Computed properties of C6H10Cl4N4Pd (P-1)

This crystal was built from C6H10Cl4N4Pt (P-1) by replacing Pt by Pd.

Method
Our DFT code relaxed the cell in r2SCAN+D3(BJ), with our DFT code's soft PAW datasets, plane waves to 500 eV, Gaussian smearing of 0.02 eV. That geometry also served for the hybrid HSE06+D3(BJ) (our DFT code). A copy was also relaxed with rVV10 (our DFT code).

Computing times, on virtual CPUs of a shared AMD EPYC server
Method | k-points | One run
r2SCAN+D3(BJ) (our DFT code) | 3×3×3 | 59 s on 1 CPU
r2SCAN+D3(BJ) (VASP) | 3×3×3 | not given
rVV10 (our DFT code) | 3×3×3 | 42 s on 1 CPU
r2SCAN+rVV10 (our DFT code) | 3×3×3 | 36 s on 1 CPU
mTASK (VASP) | 3×3×3 | not given
RS-DDH (our DFT code) | 2×2×2 | 65 s on 1 CPU
HSE06+D3(BJ) (our DFT code) | 3×3×3 | 78 s on 2 CPUs
PBEsol+DMFT (w2dynamics) | 6×6×6 | not given
One run is the wall time to compute the 25-atom cell from scratch, at fixed geometry with those k-points, plus any analysis of its bands, orbitals and charges, which differs between methods. One run of RS-DDH (our DFT code) leaves out the run for its permittivity. Semilocal runs correct the energies, forces and stresses of HSE06+D3(BJ) (our DFT code) for a coarse k-mesh, and a single run's time leaves them out. DMFT's k-points and times are for primitive cells, which can have fewer atoms, and one run covers its bands and all the iterations of its loop.

The formation energy's elemental references include diamond-cubic C. The HSE06+D3(BJ) k-mesh is coarse, which can put its gap about 0.05 eV off.

Structure
The crystal is triclinic, P-1 (No. 2), with a = 6.944 Å, b = 7.094 Å, c = 7.123 Å, α = 71.5°, β = 67.3°, γ = 80.2°. Its sites are H 2i (0.842, 0.383, 0.210), 2i (0.819, 0.058, 0.092), 2i (0.266, 0.246, 0.537), 2i (0.298, 0.088, 0.251), 2i (0.231, 0.739, 0.393); C 2i (0.809, 0.232, 0.303), 2i (0.799, 0.064, 0.247), 2i (0.246, 0.091, 0.568); N 2i (0.262, 0.018, 0.411), 2i (0.770, 0.178, 0.511); Cl 2i (0.636, 0.738, 0.066), 2i (0.174, 0.564, 0.234); Pd 1e (1/2, 1/2, 0).

Stability
At 0 K, rVV10 finds no imaginary vibration at the zone centre.

Properties
Property | r2SCAN+D3(BJ) | HSE06+D3(BJ) | rVV10
Band gap (eV) | 2.10 | 3.48 | 1.66
Formation energy (eV/atom) | −0.278 | n/a | −0.275
Volume per atom (Å³) | 12.26 | n/a | 12.37
Bulk modulus (GPa) | n/a | n/a | 15

In r2SCAN+D3(BJ) the gap is indirect; the valence edge is mainly Pd d and Cl p; the conduction edge is mainly Pd d and Cl p. The hybrid RS-DDH in our DFT code disagrees on the band gap, giving 4.98 eV. Dynamical mean-field theory (PBEsol+DMFT in w2dynamics; U = 5.2 eV and J = 0.7 eV on Pd d; a static U of 4 eV on Cl p and 6 eV on N p) describes the paramagnet at 600 K. Such results depend on U and J, and a gap is typically 0.6 eV off. The paramagnet is an insulator, whose states are 60% Pd d just below the gap and 46% just above. It has a gap of about 2.1 eV and no large unscreened d moment.